Relaxed structures: Ce4CuPt3In2

In Ce4CuPt3In2, every Cu atom was replaced by Ge or Au. Each began in the structure of Ce4CuPt3In2, and the atoms and the lattice relaxed within its symmetry.

Ce4CuPt3In2 (Amm2), relaxed in PBEsol (our DFT code):
{"group": "Amm2", "cell": {"a": 3.735, "b": 10.9, "c": 10.83}, "sites": [["Ce", "2a", 0, 0, 0.3244], ["Ce", "2a", 0, 0, 0.6715], ["Ce", "4d", 0, 0.1746, 0.0031], ["Cu", "2b", 0.5, 0, 0.8732], ["In", "4e", 0.5, 0.2464, 0.7526], ["Pt", "2b", 0.5, 0, 0.1199], ["Pt", "4e", 0.5, 0.1308, 0.4998]]}

Ce4CuPt3In2 (Amm2), relaxed in MS1 (VASP):
{"group": "Amm2", "cell": {"a": 3.732, "b": 10.919, "c": 10.877}, "sites": [["Ce", "2a", 0, 0, 0.3242], ["Ce", "2a", 0, 0, 0.6701], ["Ce", "4d", 0, 0.1748, 0.0043], ["Cu", "2b", 0.5, 0, 0.8723], ["In", "4e", 0.5, 0.2462, 0.7533], ["Pt", "2b", 0.5, 0, 0.1187], ["Pt", "4e", 0.5, 0.1303, 0.4997]]}

Ce4CuPt3In2 (Amm2), relaxed in HSE06 (our DFT code):
{"group": "Amm2", "cell": {"a": 3.7, "b": 10.981, "c": 10.969}, "sites": [["Ce", "2a", 0, 0, 0.3225], ["Ce", "2a", 0, 0, 0.6696], ["Ce", "4d", 0, 0.1761, 0.0047], ["Cu", "2b", 0.5, 0, 0.8737], ["In", "4e", 0.5, 0.2465, 0.753], ["Pt", "2b", 0.5, 0, 0.1196], ["Pt", "4e", 0.5, 0.1301, 0.4996]]}

Ce4Pt3GeIn2 (Amm2), relaxed in r2SCAN (our DFT code):
{"group": "Amm2", "cell": {"a": 3.844, "b": 11.072, "c": 10.918}, "sites": [["Ce", "2a", 0, 0, 0.3229], ["Ce", "2a", 0, 0, 0.6694], ["Ce", "4d", 0, 0.1778, 0.0039], ["Ge", "2b", 0.5, 0, 0.8776], ["In", "4e", 0.5, 0.2449, 0.2499], ["Pt", "2b", 0.5, 0, 0.1214], ["Pt", "4e", 0.5, 0.1305, 0.5006]]}

Ce4Pt3GeIn2 (Amm2), relaxed in HSE06 (our DFT code):
{"group": "Amm2", "cell": {"a": 3.771, "b": 11.06, "c": 10.881}, "sites": [["Ce", "2a", 0, 0, 0.3221], ["Ce", "2a", 0, 0, 0.672], ["Ce", "4d", 0, 0.1784, 0.0037], ["Ge", "2b", 0.5, 0, 0.8788], ["In", "4e", 0.5, 0.2442, 0.2492], ["Pt", "2b", 0.5, 0, 0.1222], ["Pt", "4e", 0.5, 0.1294, 0.4996]]}

Ce4Pt3AuIn2 (Amm2), relaxed in r2SCAN (our DFT code):
{"group": "Amm2", "cell": {"a": 3.761, "b": 11.109, "c": 11.187}, "sites": [["Au", "2b", 0.5, 0, 0.8705], ["Ce", "2a", 0, 0, 0.3239], ["Ce", "2a", 0, 0, 0.6633], ["Ce", "4d", 0, 0.177, 0.0069], ["In", "4e", 0.5, 0.2498, 0.252], ["Pt", "2b", 0.5, 0, 0.1284], ["Pt", "4e", 0.5, 0.1306, 0.498]]}

Ce4Pt3AuIn2 (Amm2), relaxed in MS1 (VASP):
{"group": "Amm2", "cell": {"a": 3.734, "b": 10.995, "c": 11.072}, "sites": [["Au", "2b", 0.5, 0, 0.8708], ["Ce", "2a", 0, 0, 0.3245], ["Ce", "2a", 0, 0, 0.6633], ["Ce", "4d", 0, 0.1767, 0.0066], ["In", "4e", 0.5, 0.2499, 0.2516], ["Pt", "2b", 0.5, 0, 0.128], ["Pt", "4e", 0.5, 0.1301, 0.4984]]}

Ce4Pt3AuIn2 (Amm2), relaxed in HSE06 (our DFT code):
{"group": "Amm2", "cell": {"a": 3.699, "b": 11.062, "c": 11.149}, "sites": [["Au", "2b", 0.5, 0, 0.8711], ["Ce", "2a", 0, 0, 0.3227], ["Ce", "2a", 0, 0, 0.6634], ["Ce", "4d", 0, 0.178, 0.007], ["In", "4e", 0.5, 0.2499, 0.7519], ["Pt", "2b", 0.5, 0, 0.1277], ["Pt", "4e", 0.5, 0.1299, 0.4986]]}
